Relaxed structures: NbS

Biaxial strain was applied to NbS in the (0001) plane. Positive strain is tensile. The atoms and the rest of the lattice relaxed, so that the only stress is the imposed one.

NbS (P63/mmc), relaxed in LDA (GPAW):
{"group": "P6_3/mmc", "cell": {"a": 3.231, "c": 6.541}, "sites": [["Nb", "2a", 0, 0, 0], ["S", "2c", "1/3", "2/3", 0.25]]}

NbS (P63/mmc), relaxed in MS2 (GPAW):
{"group": "P6_3/mmc", "cell": {"a": 3.276, "c": 6.655}, "sites": [["Nb", "2a", 0, 0, 0], ["S", "2c", "1/3", "2/3", 0.25]]}

NbS (P63/mmc), +1% biaxial strain in the (0001) plane, relaxed in r2SCAN (VASP):
{"group": "P6_3/mmc", "cell": {"a": 3.328, "c": 6.575}, "sites": [["Nb", "2a", 0, 0, 0], ["S", "2c", "1/3", "2/3", 0.25]]}

NbS (P63/mmc), +1% biaxial strain in the (0001) plane, relaxed in PBEsol (Quantum ESPRESSO):
{"group": "P6_3/mmc", "cell": {"a": 3.284, "c": 6.545}, "sites": [["Nb", "2a", 0, 0, 0], ["S", "2c", "1/3", "2/3", 0.25]]}

NbS (P63/mmc), +1% biaxial strain in the (0001) plane, relaxed in MS2 (GPAW):
{"group": "P6_3/mmc", "cell": {"a": 3.309, "c": 6.602}, "sites": [["Nb", "2a", 0, 0, 0], ["S", "2c", "1/3", "2/3", 0.25]]}

NbS (P63/mmc), +2% biaxial strain in the (0001) plane, relaxed in r2SCAN (VASP):
{"group": "P6_3/mmc", "cell": {"a": 3.361, "c": 6.528}, "sites": [["Nb", "2a", 0, 0, 0], ["S", "2c", "1/3", "2/3", 0.25]]}

NbS (P63/mmc), +2% biaxial strain in the (0001) plane, relaxed in PBEsol (Quantum ESPRESSO):
{"group": "P6_3/mmc", "cell": {"a": 3.317, "c": 6.496}, "sites": [["Nb", "2a", 0, 0, 0], ["S", "2c", "1/3", "2/3", 0.25]]}

NbS (P63/mmc), +2% biaxial strain in the (0001) plane, relaxed in MS2 (GPAW):
{"group": "P6_3/mmc", "cell": {"a": 3.342, "c": 6.552}, "sites": [["Nb", "2a", 0, 0, 0], ["S", "2c", "1/3", "2/3", 0.25]]}

NbS (P63/mmc), +3% biaxial strain in the (0001) plane, relaxed in r2SCAN (VASP):
{"group": "P6_3/mmc", "cell": {"a": 3.394, "c": 6.48}, "sites": [["Nb", "2a", 0, 0, 0], ["S", "2c", "1/3", "2/3", 0.25]]}

NbS (P63/mmc), +3% biaxial strain in the (0001) plane, relaxed in PBEsol (Quantum ESPRESSO):
{"group": "P6_3/mmc", "cell": {"a": 3.349, "c": 6.45}, "sites": [["Nb", "2a", 0, 0, 0], ["S", "2c", "1/3", "2/3", 0.25]]}

NbS (P63/mmc), +3% biaxial strain in the (0001) plane, relaxed in LDA (GPAW):
{"group": "P6_3/mmc", "cell": {"a": 3.328, "c": 6.395}, "sites": [["Nb", "2a", 0, 0, 0], ["S", "2c", "1/3", "2/3", 0.25]]}

NbS (P63/mmc), +3% biaxial strain in the (0001) plane, relaxed in MS2 (GPAW):
{"group": "P6_3/mmc", "cell": {"a": 3.374, "c": 6.504}, "sites": [["Nb", "2a", 0, 0, 0], ["S", "2c", "1/3", "2/3", 0.25]]}

NbS (P63/mmc), +3% biaxial strain in the (0001) plane, other dimensions held, relaxed in r2SCAN (VASP):
{"group": "P6_3/mmc", "cell": {"a": 3.394, "c": 6.626}, "sites": [["Nb", "2a", 0, 0, 0], ["S", "2c", "1/3", "2/3", 0.25]]}

NbS (P63/mmc), +3% biaxial strain in the (0001) plane, other dimensions held, relaxed in PBEsol (Quantum ESPRESSO):
{"group": "P6_3/mmc", "cell": {"a": 3.349, "c": 6.597}, "sites": [["Nb", "2a", 0, 0, 0], ["S", "2c", "1/3", "2/3", 0.25]]}

NbS (P63/mmc), +3% biaxial strain in the (0001) plane, other dimensions held, relaxed in MS2 (GPAW):
{"group": "P6_3/mmc", "cell": {"a": 3.374, "c": 6.655}, "sites": [["Nb", "2a", 0, 0, 0], ["S", "2c", "1/3", "2/3", 0.25]]}
